Relaxed structures: RbCu4S3

One point defect at a time was put into RbCu4S3: Rb vacancy; S interstitial; Cu interstitial. The perfect cell has 32 atoms. Its lattice was held, and the atoms relaxed.

A neutral Rb vacancy in RbCu4S3 (P4/mmm), 32-atom cell, relaxed in PBEsol (VASP):
{"group": "I4/mmm", "cell": {"a": 7.695, "c": 18.717}, "sites": [["Cu", "16n", 0, 0.2492, 0.3257], ["Cu", "16n", 0, 0.2493, 0.1708], ["Rb", "2b", 0, 0, 0.5], ["Rb", "4c", 0, 0.5, 0], ["S", "4d", 0, 0.5, 0.25], ["S", "4e", 0, 0, 0.2481], ["S", "16m", 0.2482, 0.2482, 0.3917]]}

A neutral S interstitial in RbCu4S3 (P4/mmm), 32-atom cell, relaxed in PBEsol (VASP):
33
Lattice="0 7.6949 0 -7.6949 0 0 -3.8475 -3.8475 9.3587" pbc="T T T"
S -0.031 3.876 0.016
S -3.933 7.667 0.016
S -4.059 4 0.095
S -7.6 7.542 0.095
Cu -1.966 -0.058 1.423
Cu -7.695 1.898 1.421
Cu -3.964 1.949 1.421
Cu -1.998 3.905 1.423
Cu -5.794 -0.052 1.624
Cu -5.865 3.899 1.624
Cu -7.702 5.743 1.625
Cu -3.957 5.799 1.625
S -1.982 1.924 2.524
S -5.829 1.924 2.729
S -1.982 5.771 2.73
S -5.829 5.771 2.911
Rb -7.943 0.191 4.426
Rb -3.716 3.657 4.426
Rb -3.966 -0.061 4.724
Rb -7.693 3.908 4.724
S -9.677 1.924 6.539
S -9.677 -1.924 6.628
S -5.829 1.924 6.629
S -5.117 -2.634 6.708
S -6.542 -1.213 6.708
Cu -9.677 0.051 7.799
Cu -7.805 1.931 7.801
Cu -3.854 1.916 7.801
Cu -9.677 3.796 7.799
Cu -8.078 -1.913 8.229
Cu -3.581 -1.934 8.229
Cu -5.846 0.324 8.23
Cu -5.813 3.523 8.23

A neutral Cu interstitial in RbCu4S3 (P4/mmm), 32-atom cell, relaxed in PBEsol (VASP):
33
Lattice="0 7.6949 0 -7.6949 0 0 -3.8475 -3.8475 9.3587" pbc="T T T"
Cu -7.774 1.921 1.309
Cu -1.983 3.827 1.309
Cu -5.744 0.043 1.44
Cu -3.864 5.856 1.441
Cu -5.863 3.893 1.499
Cu -7.707 5.738 1.497
Cu -1.753 -0.106 1.633
Cu -4.01 2.156 1.637
S -1.998 1.907 2.641
S -5.94 1.932 2.699
S -1.973 5.66 2.699
S -5.79 5.811 2.706
Rb -7.758 -0.005 4.636
Rb -3.902 0.004 4.621
Rb -3.911 3.843 4.636
Rb -7.749 3.852 4.649
S -9.788 -1.914 6.572
S -5.845 -1.939 6.628
S -5.819 1.814 6.573
S -9.636 1.964 6.564
Cu -7.857 -1.696 7.637
Cu -5.605 3.744 7.638
Cu -9.709 0.046 7.772
Cu -3.858 1.892 7.772
Cu -7.711 2.007 7.83
Cu -9.59 3.89 7.829
Cu -3.928 -1.926 7.963
Cu -5.834 -0.021 7.962
Cu -6.159 -2.251 9.318
S -7.857 0.064 9.315
S -3.838 0.067 9.314
S -3.839 3.744 9.314
S -7.781 3.816 9.313
